Relaxed structures: PbSi5

Films of PbSi5 with (110) faces were cut to different thicknesses. Each has the bulk's composition, and bare surfaces. Indices refer to the conventional cell of the ordered crystal (C2/m). On the cubic axes of the simpler crystal in which Si and Pb aren't told apart, (110) is of the type {331}. The in-plane lattice was held at the bulk's, and all atoms relaxed.

The (110) surface of PbSi5 (C2/m), 3.9 Å film, relaxed in PBEsol (GPAW):
12
Lattice="8.0034 0.0005 0 -1.9987 8.7691 0 0 0 15.9965" pbc="T T F"
Pb 4.782 5.291 6.229
Si 0.444 5.589 6.952
Si 2.618 6.5 7.565
Si 4.928 0.199 7.936
Si 6.996 1.426 7.884
Si -1.337 6.794 7.903
Si 1.007 0.382 8.113
Si 3.075 1.609 8.061
Si -0.662 3.783 8.093
Si 3.387 4.077 8.431
Si 5.561 4.988 9.045
Pb 1.223 5.286 9.767

The (110) surface of PbSi5 (C2/m), 7.8 Å film, relaxed in PBEsol (GPAW):
24
Lattice="8.0034 0.0005 0 -1.9987 8.7691 0 0 0 19.8789" pbc="T T F"
Si 2.686 6.952 6.402
Si -0.988 7.022 6.727
Si 4.711 0.225 7.604
Si 0.724 0.271 7.855
Si 6.712 1.464 7.887
Pb 4.769 6.316 8.022
Si 0.957 6.542 7.959
Si 2.749 1.479 8.139
Pb 0.442 3.868 8.457
Si 4.612 4.212 9.709
Si 6.285 2.606 9.866
Si 3.406 8.523 9.881
Si 1.719 0.105 10.012
Si 2.599 2.957 9.998
Si 1.393 7.269 10.17
Pb 5.563 7.613 11.422
Si 5.255 1.232 11.74
Si 5.048 4.939 11.92
Pb 1.236 5.164 11.857
Si 1.292 1.248 11.992
Si 7.28 2.44 12.024
Si 3.293 2.486 12.274
Si -1.01 4.459 13.152
Si 3.319 4.528 13.477

The (110) surface of PbSi5 (C2/m), 11.6 Å film, relaxed in PBEsol (GPAW):
36
Lattice="8.0034 0.0005 0 -1.9987 8.7691 0 0 0 23.7612" pbc="T T F"
Si 2.884 7.379 6.287
Si -0.845 7.521 6.373
Pb 5.034 6.289 7.367
Si 1.017 6.789 7.619
Si 5.311 0.361 7.801
Si 7.154 1.821 7.895
Si 0.936 0.313 8.139
Si 3.198 1.012 8.652
Pb 0.98 4.413 8.717
Si 4.981 4.608 9.409
Si 3.164 3.172 9.597
Si 6.841 3.251 9.69
Si 0.95 7.281 9.99
Si 2.963 8.444 10.142
Si -1.183 8.183 10.368
Pb 4.76 6.607 11.273
Si 3.001 2.441 11.818
Si 0.999 1.172 11.888
Si 5.003 1.174 11.943
Si 7.004 2.443 11.873
Pb 1.245 5.777 12.489
Si -0.815 4.201 13.393
Si 3.042 3.94 13.619
Si 5.055 5.103 13.771
Si 1.162 0.365 14.071
Si 4.84 0.444 14.164
Si 1.024 7.776 14.352
Pb 5.025 7.971 15.044
Si 4.805 2.603 15.109
Si 7.068 3.303 15.622
Si 0.849 1.794 15.866
Si 2.692 3.254 15.96
Si 4.988 5.596 16.142
Pb 0.971 6.095 16.394
Si 6.85 4.863 17.388
Si 3.121 5.006 17.474
